Relaxed structures: Ti3In

In Ti3In, one In atom in 6 was replaced by Cd, Sn or Pb. All runs used one cell of 24 atoms, in which the atoms and the lattice relaxed.

Cd substituting for In in Ti3In (P63/mmc), 1 in 6, relaxed in r2SCAN:
{"group": "R32", "cell": {"a": 10.204, "c": 14.328}, "sites": [["Cd", "3b", 0, 0, 0.5], ["In", "6c", 0, 0, 0.1665], ["In", "9d", 0, 0.3336, 0], ["Ti", "9d", 0, 0.8315, 0], ["Ti", "9e", 0, 0.501, 0.5], ["Ti", "18f", 0, 0.8323, 0.6668], ["Ti", "18f", 0.0002, 0.5007, 0.8332]]}

Cd substituting for In in Ti3In (P63/mmc), 1 in 6, relaxed in PBEsol:
{"group": "R32", "cell": {"a": 10.092, "c": 14.223}, "sites": [["Cd", "3b", 0, 0, 0.5], ["In", "6c", 0, 0, 0.1663], ["In", "9d", 0, 0.3335, 0], ["Ti", "9d", 0, 0.8306, 0], ["Ti", "9e", 0, 0.5017, 0.5], ["Ti", "18f", 0.0001, 0.8317, 0.3331], ["Ti", "18f", 0.0001, 0.5013, 0.8332]]}

Cd substituting for In in Ti3In (P63/mmc), 1 in 6, relaxed in r2SCAN+SOC:
{"group": "R32", "cell": {"a": 10.202, "c": 14.326}, "sites": [["Cd", "3a", 0, 0, 0], ["In", "6c", 0, 0, 0.3335], ["In", "9e", 0, 0.3336, 0.5], ["Ti", "9d", 0, 0.501, 0], ["Ti", "9e", 0, 0.8315, 0.5], ["Ti", "18f", 0, 0.8323, 0.8332], ["Ti", "18f", 0.0002, 0.5007, 0.3332]]}

Cd substituting for In in Ti3In (P63/mmc), 1 in 6, relaxed in HSE06:
{"group": "R32", "cell": {"a": 10.181, "c": 14.292}, "sites": [["Cd", "3a", 0, 0, 0], ["In", "6c", 0, 0, 0.3334], ["In", "9e", 0, 0.3338, 0.5], ["Ti", "9d", 0, 0.4994, 0], ["Ti", "9e", 0, 0.8332, 0.5], ["Ti", "18f", 0.0002, 0.8336, 0.1668], ["Ti", "18f", 0.0005, 0.4995, 0.3332]]}

Sn substituting for In in Ti3In (P63/mmc), 1 in 6, relaxed in r2SCAN:
{"group": "R32", "cell": {"a": 10.213, "c": 14.301}, "sites": [["In", "6c", 0, 0, 0.1668], ["In", "9d", 0, 0.333, 0], ["Sn", "3b", 0, 0, 0.5], ["Ti", "9d", 0, 0.8323, 0], ["Ti", "9e", 0, 0.5011, 0.5], ["Ti", "18f", 0.0004, 0.8327, 0.3337], ["Ti", "18f", 0.0007, 0.5018, 0.1666]]}

Sn substituting for In in Ti3In (P63/mmc), 1 in 6, relaxed in PBEsol:
{"group": "R32", "cell": {"a": 10.107, "c": 14.187}, "sites": [["In", "6c", 0, 0, 0.1668], ["In", "9d", 0, 0.333, 0], ["Sn", "3b", 0, 0, 0.5], ["Ti", "9d", 0, 0.8317, 0], ["Ti", "9e", 0, 0.5019, 0.5], ["Ti", "18f", 0.0003, 0.8319, 0.3337], ["Ti", "18f", 0.0007, 0.5025, 0.1666]]}

Sn substituting for In in Ti3In (P63/mmc), 1 in 6, relaxed in r2SCAN+SOC:
{"group": "R32", "cell": {"a": 10.211, "c": 14.295}, "sites": [["In", "6c", 0, 0, 0.3333], ["In", "9e", 0, 0.3329, 0.5], ["Sn", "3a", 0, 0, 0], ["Ti", "9d", 0, 0.5011, 0], ["Ti", "9e", 0, 0.8323, 0.5], ["Ti", "18f", 0.0003, 0.8327, 0.8336], ["Ti", "18f", 0.0007, 0.5018, 0.6666]]}

Sn substituting for In in Ti3In (P63/mmc), 1 in 6, relaxed in HSE06:
{"group": "R32", "cell": {"a": 10.184, "c": 14.259}, "sites": [["In", "6c", 0, 0, 0.1667], ["In", "9d", 0, 0.3329, 0], ["Sn", "3b", 0, 0, 0.5], ["Ti", "9d", 0, 0.8332, 0], ["Ti", "9e", 0, 0.5002, 0.5], ["Ti", "18f", 0.0005, 0.8337, 0.3337], ["Ti", "18f", 0.0009, 0.5009, 0.1666]]}

Pb substituting for In in Ti3In (P63/mmc), 1 in 6, relaxed in r2SCAN:
{"group": "R32", "cell": {"a": 10.239, "c": 14.315}, "sites": [["In", "6c", 0, 0, 0.1669], ["In", "9d", 0, 0.3336, 0], ["Pb", "3b", 0, 0, 0.5], ["Ti", "9d", 0, 0.8334, 0], ["Ti", "9e", 0, 0.5005, 0.5], ["Ti", "18f", 0.0003, 0.8307, 0.3322], ["Ti", "18f", 0.0018, 0.503, 0.833]]}

Pb substituting for In in Ti3In (P63/mmc), 1 in 6, relaxed in PBEsol:
{"group": "R32", "cell": {"a": 10.127, "c": 14.212}, "sites": [["In", "6c", 0, 0, 0.3329], ["In", "9e", 0, 0.3335, 0.5], ["Pb", "3a", 0, 0, 0], ["Ti", "9d", 0, 0.5014, 0], ["Ti", "9e", 0, 0.8329, 0.5], ["Ti", "18f", 0.0002, 0.8301, 0.8324], ["Ti", "18f", 0.0018, 0.5035, 0.3331]]}

Pb substituting for In in Ti3In (P63/mmc), 1 in 6, relaxed in r2SCAN+SOC:
{"group": "R32", "cell": {"a": 10.229, "c": 14.317}, "sites": [["In", "6c", 0, 0, 0.3331], ["In", "9e", 0, 0.3334, 0.5], ["Pb", "3a", 0, 0, 0], ["Ti", "9d", 0, 0.5008, 0], ["Ti", "9e", 0, 0.8333, 0.5], ["Ti", "18f", 0.0004, 0.8311, 0.8323], ["Ti", "18f", 0.0015, 0.5026, 0.3331]]}

Pb substituting for In in Ti3In (P63/mmc), 1 in 6, relaxed in HSE06:
{"group": "R32", "cell": {"a": 10.203, "c": 14.287}, "sites": [["In", "6c", 0, 0, 0.3332], ["In", "9e", 0, 0.3333, 0.5], ["Pb", "3a", 0, 0, 0], ["Ti", "9d", 0, 0.5, 0], ["Ti", "9e", 0, 0.8341, 0.5], ["Ti", "18f", 0.0006, 0.8322, 0.8323], ["Ti", "18f", 0.0014, 0.5014, 0.3331]]}
